Relaxed structures: CoNi3Si2

Films of CoNi3Si2 with (010) faces were cut to different thicknesses. Each has the bulk's composition, and bare surfaces. Indices refer to the conventional cell of the ordered crystal (P21/m). The in-plane lattice was held at the bulk's, and all atoms relaxed.

The (010) surface of CoNi3Si2 (P21/m), 3.7 Å film, relaxed in PBEsol (VASP):
12
Lattice="7.0028 0.0004 0 -0.0197 4.9476 0 0 0 14.8255" pbc="T T F"
Ni 6.285 1.072 6.259
Ni 4.2 3.875 6.259
Ni 1.751 0 6.647
Si 3.845 1.292 6.566
Si 6.64 3.655 6.566
Co 1.741 2.474 6.81
Co 5.242 2.474 8.015
Ni 5.252 0 8.178
Si 0.343 1.293 8.259
Si 3.138 3.655 8.259
Ni 2.783 1.073 8.566
Ni 0.698 3.876 8.566

The (010) surface of CoNi3Si2 (P21/m), 5.5 Å film, relaxed in PBEsol (VASP):
18
Lattice="7.0028 0.0004 0 -0.0197 4.9476 0 0 0 16.6509" pbc="T T F"
Si 4.056 1.599 6.442
Si 6.401 3.887 6.414
Ni 6.421 1.5 6.516
Ni 4.064 4.134 6.537
Co 1.903 2.323 6.58
Ni 1.514 4.79 6.578
Ni 5.524 0.095 8.325
Ni 3.108 0.788 8.325
Si 0.786 1.084 8.325
Co 5.016 2.581 8.325
Ni 0.397 3.314 8.325
Si 2.769 3.448 8.325
Ni 6.421 1.5 10.135
Co 1.903 2.323 10.071
Ni 4.064 4.134 10.114
Ni 1.514 4.79 10.073
Si 4.056 1.599 10.209
Si 6.401 3.887 10.237

The (010) surface of CoNi3Si2 (P21/m), 7.3 Å film, relaxed in PBEsol (VASP):
24
Lattice="7.0028 0.0004 0 -0.0197 4.9476 0 0 0 18.4764" pbc="T T F"
Si 3.964 1.675 6.43
Si 6.404 3.805 6.448
Ni 6.308 1.41 6.466
Ni 4.118 4.25 6.531
Co 1.769 2.312 6.556
Ni 1.506 4.776 6.565
Si 2.753 3.469 8.237
Si 0.752 1.086 8.251
Co 4.975 2.613 8.31
Ni 5.511 0.126 8.39
Ni 3.068 0.854 8.358
Ni 0.419 3.356 8.405
Ni 6.564 1.592 10.072
Ni 3.915 4.094 10.119
Ni 1.472 4.822 10.086
Si 4.23 1.479 10.239
Co 2.008 2.335 10.166
Si 6.231 3.862 10.225
Ni 5.477 0.172 11.912
Ni 2.865 0.698 11.945
Co 5.214 2.636 11.92
Si 0.579 1.143 12.029
Si 3.019 3.273 12.046
Ni 0.675 3.538 12.01
